Relaxed structures: SrHOI

Biaxial strain was applied to SrHOI in the (0001) plane. Positive strain is tensile. Indices refer to the conventional cell of the ordered crystal (P63mc). The atoms and the rest of the lattice relaxed, so that the only stress is the imposed one.

SrHOI (P63mc), relaxed in LDA (VASP):
{"group": "P6_3mc", "cell": {"a": 4.155, "c": 11.218}, "sites": [["H", "2a", 0, 0, 0.1417], ["I", "2b", "1/3", "2/3", 0.2971], ["O", "2a", 0, 0, 0.0537], ["Sr", "2b", "1/3", "2/3", 0.0002]]}

SrHOI (P63mc), -1% biaxial strain in the (0001) plane, relaxed in r2SCAN (our DFT code):
{"group": "P6_3mc", "cell": {"a": 4.234, "c": 11.57}, "sites": [["H", "2a", 0, 0, 0.1374], ["I", "2b", "1/3", "2/3", 0.3002], ["O", "2a", 0, 0, 0.0537], ["Sr", "2b", "1/3", "2/3", 0.0015]]}

SrHOI (P63mc), -1% biaxial strain in the (0001) plane, relaxed in PBEsol (our DFT code):
{"group": "P6_3mc", "cell": {"a": 4.17, "c": 11.448}, "sites": [["H", "2a", 0, 0, 0.1399], ["I", "2b", "1/3", "2/3", 0.2985], ["O", "2a", 0, 0, 0.0541], ["Sr", "2b", "1/3", "2/3", 0.0004]]}

SrHOI (P63mc), -2% biaxial strain in the (0001) plane, relaxed in r2SCAN (our DFT code):
{"group": "P6_3mc", "cell": {"a": 4.192, "c": 11.632}, "sites": [["H", "2a", 0, 0, 0.1379], ["I", "2b", "1/3", "2/3", 0.2995], ["O", "2a", 0, 0, 0.0546], ["Sr", "2b", "1/3", "2/3", 0.0007]]}

SrHOI (P63mc), -2% biaxial strain in the (0001) plane, relaxed in PBEsol (our DFT code):
{"group": "P6_3mc", "cell": {"a": 4.128, "c": 11.512}, "sites": [["H", "2a", 0, 0, 0.1404], ["I", "2b", "1/3", "2/3", 0.2978], ["O", "2a", 0, 0, 0.055], ["Sr", "2b", "1/3", "2/3", 0.9996]]}

SrHOI (P63mc), -3% biaxial strain in the (0001) plane, relaxed in r2SCAN (our DFT code):
{"group": "P6_3mc", "cell": {"a": 4.149, "c": 11.701}, "sites": [["H", "2a", 0, 0, 0.1384], ["I", "2b", "1/3", "2/3", 0.299], ["O", "2a", 0, 0, 0.0556], ["Sr", "2b", "1/3", "2/3", 0.9998]]}

SrHOI (P63mc), -3% biaxial strain in the (0001) plane, relaxed in PBEsol (our DFT code):
{"group": "P6_3mc", "cell": {"a": 4.086, "c": 11.583}, "sites": [["H", "2a", 0, 0, 0.1409], ["I", "2b", "1/3", "2/3", 0.2972], ["O", "2a", 0, 0, 0.056], ["Sr", "2b", "1/3", "2/3", 0.9987]]}

SrHOI (P63mc), -3% biaxial strain in the (0001) plane, relaxed in LDA (VASP):
{"group": "P6_3mc", "cell": {"a": 4.031, "c": 11.416}, "sites": [["H", "2a", 0, 0, 0.1434], ["I", "2b", "1/3", "2/3", 0.2949], ["O", "2a", 0, 0, 0.0568], ["Sr", "2b", "1/3", "2/3", 0.9978]]}

SrHOI (P63mc), -3% biaxial strain in the (0001) plane, relaxed in r2SCAN+D4 (our DFT code):
{"group": "P6_3mc", "cell": {"a": 4.134, "c": 11.647}, "sites": [["H", "2a", 0, 0, 0.1389], ["I", "2b", "1/3", "2/3", 0.2984], ["O", "2a", 0, 0, 0.0558], ["Sr", "2b", "1/3", "2/3", 0.9997]]}

SrHOI (P63mc), -3% biaxial strain in the (0001) plane, other dimensions held, relaxed in r2SCAN (our DFT code):
{"group": "P6_3mc", "cell": {"a": 4.149, "c": 11.512}, "sites": [["H", "2a", 0, 0, 0.1394], ["I", "2b", "1/3", "2/3", 0.298], ["O", "2a", 0, 0, 0.0553], ["Sr", "2b", "1/3", "2/3", 0.0001]]}

SrHOI (P63mc), -3% biaxial strain in the (0001) plane, other dimensions held, relaxed in PBEsol (our DFT code):
{"group": "P6_3mc", "cell": {"a": 4.086, "c": 11.389}, "sites": [["H", "2a", 0, 0, 0.142], ["I", "2b", "1/3", "2/3", 0.2962], ["O", "2a", 0, 0, 0.0557], ["Sr", "2b", "1/3", "2/3", 0.9989]]}
